Relaxed structures: CrTiCN

Films of CrTiCN were cut with (100) or (110) faces. Each has the bulk's composition, and bare surfaces. The in-plane lattice was held at the bulk's, and all atoms relaxed.

CrTiCN (P4mm), spin-polarized, relaxed in r2SCAN (doubtful):
{"group": "P4mm", "cell": {"a": 2.985, "c": 8.447}, "sites": [["C", "1a", 0, 0, 0.7576], ["C", "1b", 0.5, 0.5, 0.5011], ["Cr", "1a", 0, 0, 0.993], ["Cr", "1b", 0.5, 0.5, 0.7467], ["N", "1a", 0, 0, 0.2477], ["N", "1b", 0.5, 0.5, 0.0008], ["Ti", "1a", 0, 0, 0.5049], ["Ti", "1b", 0.5, 0.5, 0.2481]]}

The (100) surface of CrTiCN (P4mm), 10.3 Å film, spin-polarized, relaxed in PBEsol:
28
Lattice="2.9447 0 0 0 8.2883 0 0 0 21.8319" pbc="T T F"
C 1.472 3.864 6.433
N 1.472 0.068 6.522
Ti 1.472 6.327 6.601
Cr 1.472 2.024 6.865
Cr 0 0.007 7.811
Ti 0 4.113 7.91
N 0 6.25 7.912
C 0 1.992 8.047
C 1.472 4.148 9.432
Ti 1.472 6.282 9.417
N 1.472 0.046 9.48
Cr 1.472 2.136 9.511
Cr 0 0.017 10.916
C 0 2.052 10.916
Ti 0 4.17 10.916
N 0 6.282 10.916
Cr 1.472 2.136 12.321
N 1.472 0.046 12.352
C 1.472 4.148 12.4
Ti 1.472 6.282 12.415
C 0 1.992 13.785
Ti 0 4.113 13.922
N 0 6.25 13.92
Cr 0 0.007 14.021
Cr 1.472 2.024 14.967
Ti 1.472 6.327 15.231
N 1.472 0.068 15.31
C 1.472 3.864 15.399

The (110) surface of CrTiCN (P4mm), 10.4 Å film, spin-polarized, relaxed in PBEsol (doubtful):
40
Lattice="8.2883 0 0 0 4.1644 0 0 0 21.3268" pbc="T T F"
C 4.099 0 6.415
N 0.02 0 6.519
C 2.003 2.082 6.485
Ti 4.084 2.082 6.516
N 6.266 2.082 6.502
Ti 6.239 0 6.574
Cr 1.997 0 6.748
Cr 0.135 2.082 6.775
N 6.237 0 8.546
Cr 8.286 0 8.524
C 1.997 0 8.607
Ti 4.114 0 8.592
N 0.052 2.082 8.636
Cr 2.128 2.082 8.628
C 4.121 2.082 8.552
Ti 6.19 2.082 8.607
N 0.03 0 10.663
Cr 2.093 0 10.663
C 4.131 0 10.663
Ti 6.257 0 10.663
Cr 0.058 2.082 10.663
C 2.015 2.082 10.663
Ti 4.119 2.082 10.663
N 6.259 2.082 10.663
C 1.997 0 12.719
Ti 4.114 0 12.735
N 0.052 2.082 12.691
Cr 2.128 2.082 12.699
Ti 6.19 2.082 12.719
N 6.237 0 12.781
Cr 8.286 0 12.803
C 4.121 2.082 12.775
Cr 1.997 0 14.579
Cr 0.135 2.082 14.552
N 0.02 0 14.808
Ti 6.239 0 14.753
C 2.003 2.082 14.842
Ti 4.084 2.082 14.81
N 6.266 2.082 14.825
C 4.099 0 14.912

The (110) surface of CrTiCN (P4mm), 10.4 Å film, spin-polarized, relaxed in r2SCAN (doubtful):
40
Lattice="8.4465 0 0 0 4.2215 0 0 0 21.3268" pbc="T T F"
C 4.221 0 6.379
C 2.067 2.111 6.401
N 8.444 0 6.506
Cr 0.065 2.111 6.544
Ti 4.209 2.111 6.482
N 6.356 2.111 6.474
Cr 2.137 0 6.597
Ti 6.366 0 6.56
C 2.04 0 8.531
N 6.342 0 8.53
C 4.21 2.111 8.52
N 8.444 2.111 8.536
Cr 0.021 0 8.582
Ti 4.181 0 8.57
Cr 2.138 2.111 8.59
Ti 6.334 2.111 8.595
N 0.004 0 10.663
Cr 2.142 0 10.663
C 4.215 0 10.663
Ti 6.344 0 10.663
Cr 0.053 2.111 10.663
C 2.04 2.111 10.663
Ti 4.181 2.111 10.663
N 6.354 2.111 10.663
Cr 0.021 0 12.745
Cr 2.138 2.111 12.737
Ti 6.334 2.111 12.732
C 2.04 0 12.796
Ti 4.181 0 12.757
N 6.342 0 12.797
C 4.21 2.111 12.807
N 8.444 2.111 12.791
Cr 2.137 0 14.73
Ti 6.366 0 14.767
N 8.444 0 14.821
Cr 0.065 2.111 14.783
Ti 4.209 2.111 14.845
C 4.221 0 14.948
C 2.067 2.111 14.926
N 6.356 2.111 14.853
